Relaxed structures: In2GaAs3

One point defect at a time was put into In2GaAs3: Ga-on-In antisite (site 1 of 2); Ga-on-In antisite (site 2 of 2); As interstitial. The perfect cell has 24 atoms. Its lattice was held, and the atoms relaxed.

In2GaAs3 (P21), relaxed in r2SCAN:
{"group": "P2_1", "cell": {"a": 4.199, "b": 6.914, "c": 11.151, "beta": 100.85}, "sites": [["As", "2a", 0.1044, 0.1142, 0.2091], ["As", "2a", 0.2205, 0.6187, 0.441], ["As", "2a", 0.45, 0.1421, 0.9002], ["Ga", "2a", 0.447, 0.5023, 0.8937], ["In", "2a", 0.1065, 0.4983, 0.2129], ["In", "2a", 0.2195, 0.9979, 0.439]]}

In2GaAs3 (P21), relaxed in PBEsol:
{"group": "P2_1", "cell": {"a": 4.188, "b": 6.893, "c": 11.114, "beta": 100.86}, "sites": [["As", "2a", 0.1042, 0.1142, 0.2089], ["As", "2a", 0.2205, 0.6189, 0.441], ["As", "2a", 0.4498, 0.1421, 0.8998], ["Ga", "2a", 0.4471, 0.5023, 0.8938], ["In", "2a", 0.1066, 0.4978, 0.2131], ["In", "2a", 0.2192, 0.9981, 0.4386]]}

A neutral Ga-on-In antisite (site 1 of 2) in In2GaAs3 (P21), 24-atom cell, relaxed in r2SCAN:
24
Lattice="-4.1988 0 6.9145 -4.1988 0 -6.9145 -2.0994 -10.952 0" pbc="T T T"
As -6.293 -6.12 -4.325
As -4.189 -2.27 -4.235
In -6.297 -8.606 -3.46
Ga -6.316 -1.143 -3.468
In -4.191 -4.828 -3.443
As -6.297 -1.084 -0.969
As -2.101 -1.084 -0.968
As -6.298 -8.655 -0.809
As -8.38 -4.832 -0.807
As -4.216 -4.834 -0.814
Ga -8.391 -9.766 -0.022
Ga -4.207 -9.767 -0.018
In -2.1 -6.163 -0.042
In -8.398 -2.326 0.02
In -4.199 -2.333 0.019
In -6.298 -6.165 0.063
As -8.313 -9.788 2.505
As -4.282 -9.795 2.508
As -6.302 -6.257 2.701
As -4.208 -2.313 2.68
Ga -6.28 -1.127 3.447
Ga -6.299 -8.637 3.455
In -4.205 -4.855 3.479
As -6.299 -8.676 6

A neutral Ga-on-In antisite (site 1 of 2) in In2GaAs3 (P21), 24-atom cell, relaxed in PBEsol:
24
Lattice="-4.188 0 6.8931 -4.188 0 -6.8931 -2.094 -10.9151 0" pbc="T T T"
As -6.277 -6.101 -4.316
As -4.178 -2.26 -4.222
Ga -6.299 -1.138 -3.46
In -6.281 -8.577 -3.448
In -4.182 -4.805 -3.435
As -6.28 -1.083 -0.968
As -2.096 -1.083 -0.966
As -6.282 -8.628 -0.807
As -8.357 -4.815 -0.806
As -4.207 -4.817 -0.813
Ga -8.371 -9.734 -0.018
Ga -4.194 -9.734 -0.014
In -2.094 -6.148 -0.047
In -8.376 -2.32 0.022
In -4.188 -2.327 0.023
In -6.281 -6.15 0.066
As -8.293 -9.751 2.497
As -4.271 -9.758 2.501
As -6.286 -6.234 2.695
As -4.197 -2.305 2.672
Ga -6.283 -8.606 3.449
Ga -6.265 -1.122 3.434
In -4.193 -4.834 3.466
As -6.283 -8.651 5.982

A neutral Ga-on-In antisite (site 2 of 2) in In2GaAs3 (P21), 24-atom cell, relaxed in r2SCAN:
24
Lattice="-4.1988 0 6.9145 -4.1988 0 -6.9145 -2.0994 -10.952 0" pbc="T T T"
As -6.299 -6.124 -4.298
As -4.197 -2.303 -4.241
Ga -6.295 -1.165 -3.469
In -6.298 -8.596 -3.405
In -4.2 -4.831 -3.446
As -6.284 -1.067 -0.973
As -2.112 -1.107 -0.965
As -8.303 -4.903 -0.795
As -4.293 -4.913 -0.801
As -6.297 -8.531 -0.733
Ga -4.205 -9.765 -0.01
Ga -8.394 -9.745 -0.008
Ga -6.298 -6.13 0.02
In -2.1 -6.147 -0.001
In -8.377 -2.355 0.006
In -4.218 -2.38 0.013
As -8.412 -9.855 2.489
As -4.184 -9.854 2.485
As -6.297 -6.103 2.509
As -4.199 -2.301 2.68
In -6.298 -8.595 3.423
In -4.197 -4.83 3.475
Ga -6.3 -1.169 3.451
As -6.302 -8.657 6.09

A neutral Ga-on-In antisite (site 2 of 2) in In2GaAs3 (P21), 24-atom cell, relaxed in PBEsol:
24
Lattice="-4.188 0 6.8931 -4.188 0 -6.8931 -2.094 -10.9151 0" pbc="T T T"
As -6.283 -6.103 -4.289
As -4.187 -2.294 -4.229
Ga -6.279 -1.16 -3.458
In -6.283 -8.563 -3.389
In -4.189 -4.811 -3.434
As -6.267 -1.067 -0.97
As -2.107 -1.108 -0.961
As -8.282 -4.885 -0.792
As -4.282 -4.896 -0.799
As -6.281 -8.505 -0.729
Ga -8.373 -9.712 -0.009
Ga -4.194 -9.734 -0.012
Ga -6.281 -6.114 0.019
In -2.094 -6.128 -0.005
In -4.207 -2.376 0.016
In -8.355 -2.349 0.008
As -8.392 -9.819 2.481
As -4.172 -9.817 2.477
As -6.28 -6.081 2.501
As -4.188 -2.293 2.671
In -6.282 -8.562 3.414
Ga -6.284 -1.165 3.442
In -4.187 -4.81 3.467
As -6.287 -8.629 6.069

A neutral As interstitial in In2GaAs3 (P21), 24-atom cell, spin-polarized, relaxed in r2SCAN:
25
Lattice="-4.1988 0 6.9145 -4.1988 0 -6.9145 -2.0994 -10.952 0" pbc="T T T"
As -6.215 -6.261 -4.159
As -4.122 -2.385 -4.151
In -4.11 -4.91 -3.374
Ga -6.23 -1.276 -3.396
In -6.218 -8.742 -3.251
As -9.188 -8.169 -1.221
As -3.219 -8.185 -1.206
As -6.244 -1.166 -0.924
As -2.001 -1.228 -0.906
As -8.277 -4.84 -0.759
As -4.143 -4.821 -0.76
As -6.198 -8.863 -0.599
In -6.202 -6.261 -0.012
Ga -4.126 -9.975 0.093
Ga -8.285 -9.934 0.106
In -8.291 -2.392 0.126
In -4.151 -2.358 0.094
In -2.019 -6.045 0.155
As -8.379 -10.005 2.548
As -4.058 -9.992 2.539
As -6.217 -6.138 2.594
As -4.115 -2.392 2.737
In -6.223 -8.666 3.224
In -4.123 -4.911 3.538
Ga -6.205 -1.295 3.533

A neutral As interstitial in In2GaAs3 (P21), 24-atom cell, spin-polarized, relaxed in PBEsol (doubtful):
25
Lattice="-4.188 0 6.8931 -4.188 0 -6.8931 -2.094 -10.9151 0" pbc="T T T"
As -6.196 -6.249 -4.118
As -4.119 -2.383 -4.129
In -4.089 -4.903 -3.359
Ga -6.222 -1.277 -3.383
In -6.226 -8.707 -3.181
As -9.138 -8.118 -1.299
As -3.251 -8.098 -1.261
As -6.236 -1.169 -0.917
As -1.992 -1.215 -0.899
As -8.243 -4.844 -0.755
As -4.071 -4.809 -0.751
As -6.187 -8.827 -0.544
In -6.147 -6.225 -0.027
Ga -8.324 -9.883 0.096
Ga -4.069 -9.916 0.083
In -8.274 -2.399 0.136
In -4.135 -2.34 0.1
In -1.978 -6.086 0.18
As -8.409 -9.971 2.543
As -4.043 -9.956 2.537
As -6.197 -6.124 2.576
As -4.112 -2.385 2.732
In -6.234 -8.658 3.169
In -4.117 -4.9 3.526
Ga -6.197 -1.293 3.524
